Relaxed structures: Mn2CoIn

Biaxial strain was applied to Mn2CoIn in the (001) plane. Positive strain is tensile. The atoms and the rest of the lattice relaxed, so that the only stress is the imposed one.

Mn2CoIn (F-43m), -1.2% biaxial strain in the (001) plane, spin-polarized, relaxed in PBEsol (VASP) (doubtful):
{"group": "I-4m2", "cell": {"a": 4.166, "c": 6.077}, "sites": [["Co", "2b", 0, 0, 0.5], ["In", "2c", 0, 0.5, 0.25], ["Mn", "2a", 0, 0, 0], ["Mn", "2d", 0, 0.5, 0.75]]}

Mn2CoIn (F-43m), +1.2% biaxial strain in the (001) plane, spin-polarized, relaxed in PBEsol (VASP) (doubtful):
{"group": "I-4m2", "cell": {"a": 4.267, "c": 5.875}, "sites": [["Co", "2b", 0, 0, 0.5], ["In", "2c", 0, 0.5, 0.25], ["Mn", "2a", 0, 0, 0], ["Mn", "2d", 0, 0.5, 0.75]]}

Mn2CoIn (F-43m), +2.4% biaxial strain in the (001) plane, spin-polarized, relaxed in PBEsol (VASP) (doubtful):
{"group": "I-4m2", "cell": {"a": 4.318, "c": 5.794}, "sites": [["Co", "2b", 0, 0, 0.5], ["In", "2c", 0, 0.5, 0.25], ["Mn", "2a", 0, 0, 0], ["Mn", "2d", 0, 0.5, 0.75]]}

Mn2CoIn (F-43m), +2.4% biaxial strain in the (001) plane, other dimensions held, spin-polarized, relaxed in PBEsol (VASP) (doubtful):
{"group": "I-4m2", "cell": {"a": 4.318, "c": 5.963}, "sites": [["Co", "2b", 0, 0, 0.5], ["In", "2c", 0, 0.5, 0.25], ["Mn", "2a", 0, 0, 0], ["Mn", "2d", 0, 0.5, 0.75]]}
